Relaxed structures: GaAl4P4As

Shear strain was applied to GaAl4P4As between [0001] and [11-20]. The strain is the decrease of the right angle between them, in hundredths of a radian. Indices refer to the conventional cell of the ordered crystal (R3m). Only the atoms relaxed in the strained cells.

GaAl4P4As (R3m), relaxed in LDA (Quantum ESPRESSO):
{"group": "R3m", "cell": {"a": 3.864, "c": 47.338}, "sites": [["Al", "3a", 0, 0, 0.1999], ["Al", "3a", 0, 0, 0.4018], ["Al", "3a", 0, 0, 0.5991], ["Al", "3a", 0, 0, 0.9984], ["As", "3a", 0, 0, 0.3504], ["Ga", "3a", 0, 0, 0.8007], ["P", "3a", 0, 0, 0.1502], ["P", "3a", 0, 0, 0.5494], ["P", "3a", 0, 0, 0.7512], ["P", "3a", 0, 0, 0.9488]]}

GaAl4P4As (R3m), relaxed in TM (VASP):
{"group": "R3m", "cell": {"a": 3.878, "c": 47.548}, "sites": [["Al", "3a", 0, 0, 0.1999], ["Al", "3a", 0, 0, 0.4017], ["Al", "3a", 0, 0, 0.5992], ["Al", "3a", 0, 0, 0.9984], ["As", "3a", 0, 0, 0.3504], ["Ga", "3a", 0, 0, 0.8006], ["P", "3a", 0, 0, 0.1503], ["P", "3a", 0, 0, 0.5495], ["P", "3a", 0, 0, 0.751], ["P", "3a", 0, 0, 0.9488]]}

GaAl4P4As (R3m), +1.2% shear strain between [0001] and [11-20], relaxed in r2SCAN (VASP):
10
Lattice="-0.0234 -3.8948 0 -0.0117 -1.9474 -3.373 15.9167 2.0429 -1.1243" pbc="T T T"
P 7.163 -1.906 -3.374
Al 9.529 -1.889 -3.373
As 0.783 -3.895 -2.248
Al 3.236 -3.869 -2.249
P 10.316 0.058 -2.249
Al 12.687 0.077 -2.248
P 4.015 -1.921 -1.124
Ga 6.383 -1.906 -1.125
P 13.452 -1.871 -1.124
Al 15.821 -1.851 -1.124

GaAl4P4As (R3m), +1.2% shear strain between [0001] and [11-20], relaxed in PBEsol (VASP):
10
Lattice="-0.0234 -3.8929 0 -0.0117 -1.9464 -3.3713 15.9114 2.0418 -1.1238" pbc="T T T"
P 7.156 -1.906 -3.372
Al 9.522 -1.889 -3.371
As 0.788 -3.893 -2.247
Al 3.242 -3.865 -2.247
P 10.308 0.057 -2.248
Al 12.679 0.077 -2.247
P 4.022 -1.919 -1.124
Ga 6.384 -1.905 -1.124
P 13.443 -1.871 -1.124
Al 15.811 -1.85 -1.124

GaAl4P4As (R3m), +2.4% shear strain between [0001] and [11-20], relaxed in r2SCAN (VASP):
10
Lattice="-0.0467 -3.8948 0 -0.0234 -1.9474 -3.373 15.9284 2.1383 -1.1243" pbc="T T T"
P 7.151 -1.865 -3.373
Al 9.517 -1.83 -3.373
As 0.76 -3.895 -2.249
Al 3.212 -3.842 -2.248
P 10.316 0.116 -2.249
Al 12.687 0.154 -2.249
P 4.003 -1.896 -1.124
Ga 6.371 -1.864 -1.124
P 13.441 -1.794 -1.125
Al 15.809 -1.754 -1.125

GaAl4P4As (R3m), +2.4% shear strain between [0001] and [11-20], relaxed in PBEsol (VASP):
10
Lattice="-0.0467 -3.8929 0 -0.0234 -1.9464 -3.3713 15.9231 2.1372 -1.1238" pbc="T T T"
P 7.144 -1.865 -3.372
Al 9.511 -1.83 -3.371
As 0.765 -3.894 -2.247
Al 3.218 -3.837 -2.247
P 10.308 0.114 -2.248
Al 12.679 0.153 -2.248
P 4.01 -1.892 -1.123
Ga 6.373 -1.863 -1.124
P 13.432 -1.795 -1.124
Al 15.8 -1.753 -1.124

GaAl4P4As (R3m), +3.6% shear strain between [0001] and [11-20], relaxed in r2SCAN (VASP):
10
Lattice="-0.0701 -3.8948 0 -0.035 -1.9474 -3.373 15.9401 2.2338 -1.1243" pbc="T T T"
P 7.14 -1.823 -3.371
Al 9.505 -1.772 -3.373
As 0.737 -3.896 -2.25
Al 3.189 -3.816 -2.248
P 10.316 0.174 -2.249
Al 12.687 0.23 -2.25
P 3.991 -1.87 -1.123
Ga 6.36 -1.822 -1.122
P 13.429 -1.718 -1.125
Al 15.797 -1.658 -1.126

GaAl4P4As (R3m), +3.6% shear strain between [0001] and [11-20], relaxed in PBEsol (VASP):
10
Lattice="-0.0701 -3.8929 0 -0.035 -1.9464 -3.3713 15.9348 2.2327 -1.1238" pbc="T T T"
P 7.133 -1.824 -3.372
Al 9.499 -1.773 -3.372
As 0.742 -3.894 -2.247
Al 3.195 -3.809 -2.247
P 10.308 0.171 -2.248
Al 12.679 0.23 -2.248
P 3.999 -1.865 -1.123
Ga 6.361 -1.822 -1.124
P 13.42 -1.719 -1.124
Al 15.788 -1.657 -1.124

GaAl4P4As (R3m), +3.6% shear strain between [0001] and [11-20], relaxed in LDA (Quantum ESPRESSO):
10
Lattice="-0.0695 -3.8637 0 -0.0348 -1.9319 -3.3461 15.8143 2.2159 -1.1154" pbc="T T T"
P 7.077 -1.81 -3.346
Al 9.426 -1.76 -3.346
As 0.736 -3.865 -2.231
Al 3.171 -3.78 -2.23
P 10.229 0.169 -2.231
Al 12.583 0.228 -2.231
P 3.969 -1.85 -1.114
Ga 6.313 -1.808 -1.115
P 13.32 -1.707 -1.116
Al 15.67 -1.644 -1.116
